Relaxed structures: Y8GaP3Se4

In Y8GaP3Se4, one Se atom in 8 (site 2 of 2) was replaced by Cl or Te. All runs used one cell of 32 atoms, in which the atoms and the lattice relaxed.

Y8GaP3Se4 (R-3m), relaxed in r2SCAN:
{"group": "R-3m", "cell": {"a": 8.115, "c": 20.121}, "sites": [["Ga", "3a", 0, 0, 0], ["P", "9e", 0, 0.5, 0], ["Se", "3b", 0, 0, 0.5], ["Se", "9d", 0, 0.5, 0.5], ["Y", "6c", 0, 0, 0.2571], ["Y", "18h", 0.0002, 0.5001, 0.7444]]}

Y8GaP3Se4 (R-3m), relaxed in PBEsol:
{"group": "R-3m", "cell": {"a": 8.002, "c": 19.836}, "sites": [["Ga", "3a", 0, 0, 0], ["P", "9e", 0, 0.5, 0], ["Se", "3b", 0, 0, 0.5], ["Se", "9d", 0, 0.5, 0.5], ["Y", "6c", 0, 0, 0.2567], ["Y", "18h", 0.0026, 0.5013, 0.2546]]}

Y8GaP3Se4 (R-3m), relaxed in HSE06:
{"group": "R-3m", "cell": {"a": 8.096, "c": 20.056}, "sites": [["Ga", "3a", 0, 0, 0], ["P", "9e", 0, 0.5, 0], ["Se", "3b", 0, 0, 0.5], ["Se", "9d", 0, 0.5, 0.5], ["Y", "6c", 0, 0, 0.2571], ["Y", "18h", 0.0002, 0.5001, 0.2556]]}

Cl substituting for Se (site 2 of 2) in Y8GaP3Se4 (R-3m), 1 in 8, relaxed in r2SCAN:
{"group": "C2/m", "cell": {"a": 14.034, "b": 8.107, "c": 14.22, "beta": 109.28}, "sites": [["Cl", "2a", 0, 0, 0], ["Ga", "4i", 0.249, 0, 0.2489], ["P", "4i", 0.2498, 0, 0.7484], ["P", "8j", 0.0002, 0.2495, 0.7509], ["Se", "2b", 0, 0.5, 0], ["Se", "2c", 0, 0, 0.5], ["Se", "2d", 0, 0.5, 0.5], ["Se", "4e", 0.25, 0.25, 0], ["Se", "4f", 0.25, 0.25, 0.5], ["Y", "4i", 0.121, 0.5, 0.3648], ["Y", "4i", 0.1219, 0, 0.3661], ["Y", "4i", 0.1224, 0.5, 0.8665], ["Y", "4i", 0.124, 0, 0.8608], ["Y", "8j", 0.1273, 0.2505, 0.633], ["Y", "8j", 0.1304, 0.254, 0.1367]]}

Cl substituting for Se (site 2 of 2) in Y8GaP3Se4 (R-3m), 1 in 8, relaxed in PBEsol:
{"group": "C2/m", "cell": {"a": 13.839, "b": 7.997, "c": 14.006, "beta": 109.29}, "sites": [["Cl", "2a", 0, 0, 0], ["Ga", "4i", 0.2491, 0, 0.2489], ["P", "4i", 0.2499, 0, 0.749], ["P", "8j", 0.0001, 0.2495, 0.7509], ["Se", "2b", 0, 0.5, 0], ["Se", "2c", 0, 0, 0.5], ["Se", "2d", 0, 0.5, 0.5], ["Se", "4e", 0.25, 0.25, 0], ["Se", "4f", 0.25, 0.25, 0.5], ["Y", "4i", 0.1212, 0, 0.3675], ["Y", "4i", 0.1213, 0.5, 0.3653], ["Y", "4i", 0.1216, 0.5, 0.8682], ["Y", "4i", 0.1239, 0, 0.8623], ["Y", "8j", 0.1264, 0.2485, 0.6318], ["Y", "8j", 0.1288, 0.2551, 0.1344]]}

Cl substituting for Se (site 2 of 2) in Y8GaP3Se4 (R-3m), 1 in 8, relaxed in HSE06:
{"group": "C2/m", "cell": {"a": 14.001, "b": 8.089, "c": 14.174, "beta": 109.3}, "sites": [["Cl", "2d", 0, 0.5, 0.5], ["Ga", "4i", 0.2491, 0.5, 0.749], ["P", "4i", 0.2497, 0.5, 0.2481], ["P", "8j", 0.0002, 0.2505, 0.2508], ["Se", "2a", 0, 0, 0], ["Se", "2b", 0, 0.5, 0], ["Se", "2c", 0, 0, 0.5], ["Se", "4e", 0.25, 0.25, 0], ["Se", "4f", 0.25, 0.25, 0.5], ["Y", "4i", 0.121, 0, 0.8652], ["Y", "4i", 0.1218, 0.5, 0.8663], ["Y", "4i", 0.1222, 0, 0.3665], ["Y", "4i", 0.1241, 0.5, 0.3605], ["Y", "8j", 0.1271, 0.2498, 0.1327], ["Y", "8j", 0.1305, 0.2456, 0.6369]]}

Te substituting for Se (site 2 of 2) in Y8GaP3Se4 (R-3m), 1 in 8, relaxed in r2SCAN:
{"group": "C2/m", "cell": {"a": 14.11, "b": 8.146, "c": 14.292, "beta": 109.22}, "sites": [["Ga", "4i", 0.2492, 0, 0.249], ["P", "4i", 0.2486, 0.5, 0.2451], ["P", "8j", 0.0004, 0.2495, 0.7515], ["Se", "2a", 0, 0, 0], ["Se", "2b", 0, 0.5, 0], ["Se", "2c", 0, 0, 0.5], ["Se", "4e", 0.25, 0.25, 0], ["Se", "4f", 0.25, 0.25, 0.5], ["Te", "2d", 0, 0.5, 0.5], ["Y", "4i", 0.1211, 0, 0.8663], ["Y", "4i", 0.122, 0, 0.3656], ["Y", "4i", 0.1227, 0.5, 0.8672], ["Y", "4i", 0.1237, 0.5, 0.3595], ["Y", "8j", 0.1269, 0.2485, 0.1317], ["Y", "8j", 0.1312, 0.244, 0.638]]}

Te substituting for Se (site 2 of 2) in Y8GaP3Se4 (R-3m), 1 in 8, relaxed in PBEsol:
{"group": "C2/m", "cell": {"a": 13.909, "b": 8.035, "c": 14.089, "beta": 109.25}, "sites": [["Ga", "4i", 0.2494, 0.5, 0.7491], ["P", "4i", 0.2485, 0, 0.7447], ["P", "8j", 0.0004, 0.2504, 0.2514], ["Se", "2b", 0, 0.5, 0], ["Se", "2c", 0, 0, 0.5], ["Se", "2d", 0, 0.5, 0.5], ["Se", "4e", 0.25, 0.25, 0], ["Se", "4f", 0.25, 0.25, 0.5], ["Te", "2a", 0, 0, 0], ["Y", "4i", 0.1212, 0.5, 0.8672], ["Y", "4i", 0.1212, 0.5, 0.367], ["Y", "4i", 0.1218, 0, 0.3688], ["Y", "4i", 0.1241, 0, 0.8599], ["Y", "8j", 0.1257, 0.2494, 0.6301], ["Y", "8j", 0.1301, 0.2585, 0.1367]]}

Te substituting for Se (site 2 of 2) in Y8GaP3Se4 (R-3m), 1 in 8, relaxed in HSE06:
{"group": "C2/m", "cell": {"a": 14.075, "b": 8.125, "c": 14.245, "beta": 109.24}, "sites": [["Ga", "4i", 0.2493, 0.5, 0.7491], ["P", "4i", 0.2486, 0, 0.7451], ["P", "8j", 0.0004, 0.2504, 0.2515], ["Se", "2b", 0, 0.5, 0], ["Se", "2c", 0, 0, 0.5], ["Se", "2d", 0, 0.5, 0.5], ["Se", "4e", 0.25, 0.25, 0], ["Se", "4f", 0.25, 0.25, 0.5], ["Te", "2a", 0, 0, 0], ["Y", "4i", 0.1211, 0.5, 0.3664], ["Y", "4i", 0.1219, 0.5, 0.8657], ["Y", "4i", 0.1225, 0, 0.3673], ["Y", "4i", 0.1237, 0, 0.8595], ["Y", "8j", 0.1267, 0.2513, 0.6316], ["Y", "8j", 0.1311, 0.2563, 0.138]]}
